Relaxed structures: Ca2Ir4InGe3

The amount of As in Ca2Ir4InGe3 was varied, by putting it in place of one Ge atom (4-fold site) in cells of 50 and 20 atoms. In each cell the atoms and the lattice relaxed.

As substituting for Ge (4-fold site) in Ca2Ir4InGe3 (P-4m2), 6.67% As, relaxed in r2SCAN:
50
Lattice="4.1965 -8.4426 0 -8.3863 -4.218 0 0 0 -10.5458" pbc="T T T"
Ir -4.185 -8.422 -10.529
Ir -6.281 -6.323 -10.53
Ir 2.092 -6.338 -10.53
Ir -0.004 -4.239 -10.529
Ir 0 0 -10.521
Ge 2.085 -8.459 -9.228
Ge -2.069 -8.433 -9.243
Ge -6.275 -4.202 -9.228
Ge -2.121 -4.228 -9.243
Ge 2.098 -4.221 -9.237
Ca -4.192 -10.479 -8.062
Ca 0.002 -2.182 -8.062
Ca 0.023 -6.396 -8.003
Ca -4.213 -6.264 -8.003
Ca -4.193 -2.109 -7.988
Ir 2.35 -8.472 -6.808
Ir -2.175 -8.391 -6.821
Ir -2.015 -4.27 -6.821
Ir -6.54 -4.188 -6.808
Ir 2.098 -4.221 -6.8
Ge 0.054 -8.471 -5.385
Ge -4.244 -4.19 -5.385
In -2.131 -10.5 -5.299
In -6.312 -6.315 -5.305
In 2.122 -6.345 -5.305
In -2.059 -2.161 -5.299
Ge -4.216 -8.381 -5.212
In -2.095 -6.33 -5.224
Ge 0.026 -4.28 -5.212
As 0 0 -5.062
Ir -4.193 -2.109 -3.811
Ir -4.206 -10.466 -3.695
Ir 0.048 -6.484 -3.741
Ir -4.238 -6.177 -3.741
Ir 0.016 -2.195 -3.695
Ca 2.15 -8.466 -2.523
Ca -2.128 -8.433 -2.538
Ca -6.34 -4.195 -2.523
Ca -2.061 -4.227 -2.538
Ca 2.098 -4.221 -2.536
Ge -4.193 -2.109 -1.361
Ge -4.192 -10.538 -1.274
Ge -4.195 -6.325 -1.312
Ge 0.005 -6.335 -1.312
Ge 0.002 -2.123 -1.274
Ir -2.074 -10.545 -0.005
Ir 0.008 -8.453 -0.035
Ir -2.095 -6.33 -0.007
Ir -4.198 -4.207 -0.035
Ir -2.116 -2.116 -0.005

As substituting for Ge (4-fold site) in Ca2Ir4InGe3 (P-4m2), 6.67% As, relaxed in PBEsol:
50
Lattice="4.1652 -8.3869 0 -8.3217 -4.189 0 0 0 -10.5559" pbc="T T T"
Ir -4.151 -8.363 -10.542
Ir -6.232 -6.278 -10.539
Ir 2.075 -6.298 -10.539
Ir -0.006 -4.213 -10.542
Ir 0 0 -10.533
Ge -2.051 -8.375 -9.243
Ge 2.072 -8.403 -9.224
Ge -6.228 -4.173 -9.224
Ge -2.106 -4.201 -9.243
Ge 2.083 -4.193 -9.24
Ca -4.157 -10.404 -8.084
Ca 0.001 -2.172 -8.084
Ca 0.026 -6.351 -8.016
Ca -4.183 -6.225 -8.016
Ca -4.161 -2.095 -7.996
Ir 2.36 -8.42 -6.813
Ir -2.157 -8.327 -6.827
Ir -6.516 -4.156 -6.813
Ir -2 -4.249 -6.827
Ir 2.083 -4.193 -6.813
Ge 0.062 -8.414 -5.399
Ge -4.219 -4.162 -5.399
In -2.117 -10.425 -5.306
In -6.271 -6.272 -5.319
In 2.114 -6.304 -5.319
In -2.04 -2.151 -5.306
Ge -4.185 -8.321 -5.216
In -2.078 -6.288 -5.218
Ge 0.029 -4.255 -5.216
As 0 0 -5.048
Ir -4.161 -2.095 -3.816
Ir -4.173 -10.393 -3.694
Ir 0.058 -6.44 -3.746
Ir -4.215 -6.136 -3.746
Ir 0.017 -2.183 -3.694
Ca -2.106 -8.376 -2.535
Ca 2.132 -8.411 -2.517
Ca -6.288 -4.165 -2.517
Ca -2.05 -4.2 -2.535
Ca 2.083 -4.193 -2.531
Ge -4.161 -2.095 -1.373
Ge -4.159 -10.468 -1.281
Ge -4.162 -6.281 -1.325
Ge 0.006 -6.295 -1.325
Ge 0.002 -2.108 -1.281
Ir -2.056 -10.474 -0.002
Ir 0.012 -8.398 -0.033
Ir -2.078 -6.288 -0.008
Ir -4.168 -4.178 -0.033
Ir -2.101 -2.102 -0.002

As substituting for Ge (4-fold site) in Ca2Ir4InGe3 (P-4m2), 6.67% As, relaxed in HSE06:
50
Lattice="4.1887 -8.4364 0 -8.3665 -4.2128 0 0 0 -10.5325" pbc="T T T"
Ir -4.173 -8.415 -10.5
Ir -6.265 -6.32 -10.511
Ir 2.087 -6.329 -10.511
Ir -0.005 -4.234 -10.5
Ir 0 0 -10.512
Ge 2.08 -8.457 -9.233
Ge -2.052 -8.427 -9.235
Ge -6.258 -4.192 -9.233
Ge -2.126 -4.223 -9.235
Ge 2.094 -4.218 -9.219
Ca -4.182 -10.458 -8.057
Ca 0.004 -2.191 -8.057
Ca 0.032 -6.41 -7.989
Ca -4.21 -6.24 -7.989
Ca -4.183 -2.106 -7.976
Ir 2.387 -8.473 -6.818
Ir -2.187 -8.369 -6.814
Ir -1.991 -4.28 -6.814
Ir -6.564 -4.176 -6.818
Ir 2.094 -4.218 -6.774
Ge 0.065 -8.474 -5.401
Ge -4.243 -4.175 -5.401
In -2.138 -10.485 -5.301
In 2.121 -6.358 -5.302
In -6.299 -6.292 -5.302
In -2.04 -2.164 -5.301
Ge -4.214 -8.361 -5.181
In -2.089 -6.325 -5.198
Ge 0.036 -4.288 -5.181
As 0 0 -5.055
Ir -4.183 -2.106 -3.823
Ir -4.2 -10.469 -3.684
Ir 0.06 -6.523 -3.722
Ir -4.237 -6.126 -3.722
Ir 0.022 -2.181 -3.684
Ca 2.167 -8.47 -2.516
Ca -2.142 -8.424 -2.541
Ca -6.345 -4.179 -2.516
Ca -2.036 -4.225 -2.541
Ca 2.094 -4.218 -2.54
Ge -4.183 -2.106 -1.366
Ge -4.184 -10.521 -1.264
Ge -4.184 -6.329 -1.297
Ge 0.006 -6.32 -1.297
Ge 0.007 -2.128 -1.264
Ir -2.065 -10.532 -0.012
Ir 0.01 -8.446 -0.05
Ir -2.089 -6.325 0
Ir -4.188 -4.203 -0.05
Ir -2.113 -2.117 -0.012

As substituting for Ge (4-fold site) in Ca2Ir4InGe3 (P-4m2), 16.7% As, relaxed in r2SCAN:
{"group": "I-42m", "cell": {"a": 5.965, "c": 21.03}, "sites": [["As", "2a", 0, 0, 0], ["Ca", "8i", 0.2466, 0.2466, 0.3699], ["Ge", "2b", 0, 0, 0.5], ["Ge", "8i", 0.2482, 0.2482, 0.6879], ["In", "4c", 0, 0.5, 0], ["Ir", "4d", 0, 0.5, 0.25], ["Ir", "4e", 0, 0, 0.2487], ["Ir", "8i", 0.2465, 0.2465, 0.0725]]}

As substituting for Ge (4-fold site) in Ca2Ir4InGe3 (P-4m2), 16.7% As, relaxed in PBEsol:
{"group": "I-42m", "cell": {"a": 5.923, "c": 21.054}, "sites": [["As", "2a", 0, 0, 0], ["Ca", "8i", 0.2468, 0.2468, 0.3696], ["Ge", "2b", 0, 0, 0.5], ["Ge", "8i", 0.2483, 0.2483, 0.6875], ["In", "4c", 0, 0.5, 0], ["Ir", "4d", 0, 0.5, 0.25], ["Ir", "4e", 0, 0, 0.2488], ["Ir", "8i", 0.2462, 0.2462, 0.0726]]}

As substituting for Ge (4-fold site) in Ca2Ir4InGe3 (P-4m2), 16.7% As, relaxed in HSE06:
{"group": "I-42m", "cell": {"a": 5.952, "c": 21.034}, "sites": [["As", "2a", 0, 0, 0], ["Ca", "8i", 0.2447, 0.2447, 0.3699], ["Ge", "2b", 0, 0, 0.5], ["Ge", "8i", 0.2476, 0.2476, 0.6883], ["In", "4c", 0, 0.5, 0], ["Ir", "4d", 0, 0.5, 0.25], ["Ir", "4e", 0, 0, 0.2483], ["Ir", "8i", 0.2434, 0.2434, 0.0727]]}

As substituting for Ge (4-fold site) in Ca2Ir4InGe3 (P-4m2), 16.7% As, relaxed in HSEsol:
{"group": "I-42m", "cell": {"a": 5.904, "c": 20.891}, "sites": [["As", "2a", 0, 0, 0], ["Ca", "8i", 0.2448, 0.2448, 0.3699], ["Ge", "2b", 0, 0, 0.5], ["Ge", "8i", 0.2475, 0.2475, 0.6881], ["In", "4c", 0, 0.5, 0], ["Ir", "4d", 0, 0.5, 0.25], ["Ir", "4e", 0, 0, 0.2483], ["Ir", "8i", 0.2434, 0.2434, 0.0726]]}
